Relaxed structures: InAl3O6

Biaxial strain was applied to InAl3O6 in the (11-20) plane. Positive strain is tensile. Indices refer to the conventional cell of the ordered crystal (R3). The atoms and the rest of the lattice relaxed, so that the only stress is the imposed one.

InAl3O6 (R3), -1.5% biaxial strain in the (11-20) plane, relaxed in PBEsol (VASP):
10
Lattice="-3.7925 2.5901 2.5003 -0.4469 5.1871 -0.0084 -3.797 2.5978 -2.5152" pbc="T T T"
O -4.767 5.996 -1.991
O -2.322 5.223 -0.926
O -4.551 3.51 -0.759
Al -1.197 1.536 -0.001
Al -2.846 3.689 -0.007
In -5.08 6.54 -0.028
Al -6.801 8.792 -0.023
O -3.328 7.096 0.885
O -5.967 5.055 1.075
O -3.324 4.438 1.659

InAl3O6 (R3), +1.5% biaxial strain in the (11-20) plane, relaxed in PBEsol (VASP):
10
Lattice="-3.9124 2.6766 2.4646 -0.4606 5.3451 0.0082 -3.9083 2.6693 -2.4502" pbc="T T T"
O -4.902 6.151 -1.916
O -2.389 5.381 -0.884
O -4.682 3.593 -0.736
Al -1.234 1.606 0.002
Al -2.949 3.789 0.007
In -5.241 6.784 0.027
Al -7.019 9.048 0.023
O -3.423 7.312 0.889
O -6.132 5.21 1.058
O -3.434 4.581 1.644

InAl3O6 (R3), +3% biaxial strain in the (11-20) plane, relaxed in PBEsol (VASP):
10
Lattice="-3.9721 2.7196 2.4468 -0.4674 5.4241 0.0163 -3.9642 2.7052 -2.4188" pbc="T T T"
O -4.968 6.229 -1.879
O -2.423 5.459 -0.866
O -4.746 3.636 -0.726
Al -1.252 1.644 0.003
Al -3.005 3.838 0.013
Al -7.129 9.176 0.047
In -5.321 6.905 0.052
O -3.472 7.418 0.892
O -6.214 5.288 1.051
O -3.489 4.652 1.635

InAl3O6 (R3), +3% biaxial strain in the (11-20) plane, other dimensions held, relaxed in PBEsol (VASP):
10
Lattice="-3.9681 2.7124 2.4821 -0.4674 5.4241 0 -3.9681 2.7124 -2.4821" pbc="T T T"
O -4.972 6.235 -1.937
O -2.422 5.46 -0.909
O -4.75 3.644 -0.757
Al -1.256 1.639 0
Al -3.002 3.849 -0.004
In -5.327 6.897 0.016
Al -7.127 9.186 0.005
O -3.473 7.406 0.879
O -6.208 5.286 1.058
O -3.481 4.643 1.65
